Relaxed structures: K2PdTe2

In K2PdTe2, a fraction x of the Pd atoms was replaced by Ni. Every composition used one cell of 10 atoms with 2 of these sites, and the atoms and the lattice relaxed.

K2PdTe2 (Immm), relaxed in PBEsol (VASP):
{"group": "Immm", "cell": {"a": 3.991, "b": 7.768, "c": 10.266}, "sites": [["K", "4i", 0, 0, 0.2974], ["Pd", "2b", 0, 0.5, 0.5], ["Te", "4g", 0, 0.2222, 0]]}

K2PdTe2 (Immm), relaxed in LDA (SIESTA):
{"group": "Immm", "cell": {"a": 3.943, "b": 7.583, "c": 10.001}, "sites": [["K", "4i", 0, 0, 0.2933], ["Pd", "2b", 0, 0.5, 0.5], ["Te", "4g", 0, 0.2322, 0]]}

K4NiPdTe4 (C2/m), relaxed in PBEsol (VASP):
{"group": "C2/m", "cell": {"a": 10.987, "b": 7.746, "c": 7.816, "beta": 110.8}, "sites": [["K", "4i", 0.1972, 0.5, 0.5993], ["K", "4i", 0.2052, 0.5, 0.1008], ["Ni", "2a", 0, 0, 0], ["Pd", "2c", 0, 0, 0.5], ["Te", "8j", 0.0032, 0.2165, 0.2407]]}

K4NiPdTe4 (C2/m), relaxed in LDA (SIESTA):
{"group": "C2/m", "cell": {"a": 10.633, "b": 7.536, "c": 7.72, "beta": 110.41}, "sites": [["K", "4i", 0.1987, 0.5, 0.5975], ["K", "4i", 0.2106, 0.5, 0.0992], ["Ni", "2a", 0, 0, 0], ["Pd", "2c", 0, 0, 0.5], ["Te", "8j", 0.0048, 0.2256, 0.2399]]}

K2NiTe2 (C2/m), relaxed in r2SCAN (VASP):
{"group": "C2/m", "cell": {"a": 10.997, "b": 7.909, "c": 3.84, "beta": 110.41}, "sites": [["K", "4i", 0.1987, 0.5, 0.6984], ["Ni", "2c", 0, 0, 0.5], ["Te", "4g", 0, 0.2106, 0]]}

K2NiTe2 (C2/m), relaxed in PBEsol (VASP):
{"group": "C2/m", "cell": {"a": 10.952, "b": 7.755, "c": 3.809, "beta": 110.28}, "sites": [["K", "4i", 0.2002, 0.5, 0.6996], ["Ni", "2c", 0, 0, 0.5], ["Te", "4g", 0, 0.2114, 0]]}
